Relaxed structures: Li2CdSiO4

In Li2CdSiO4, a fraction x of the Li atoms was replaced by Na. Every composition used one cell of 8 atoms with 2 of these sites, and the atoms and the lattice relaxed.

Li2CdSiO4 (Pmm2), relaxed in PBEsol (VASP):
{"group": "Pmm2", "cell": {"a": 2.836, "b": 3.592, "c": 7.308}, "sites": [["Cd", "1a", 0, 0, 0.173], ["Li", "1a", 0, 0, 0.6092], ["Li", "1d", 0.5, 0.5, 0.4704], ["O", "1b", 0, 0.5, 0.0018], ["O", "1b", 0, 0.5, 0.6738], ["O", "1c", 0.5, 0, 0.3996], ["O", "1c", 0.5, 0, 0.8354], ["Si", "1d", 0.5, 0.5, 0.837]]}
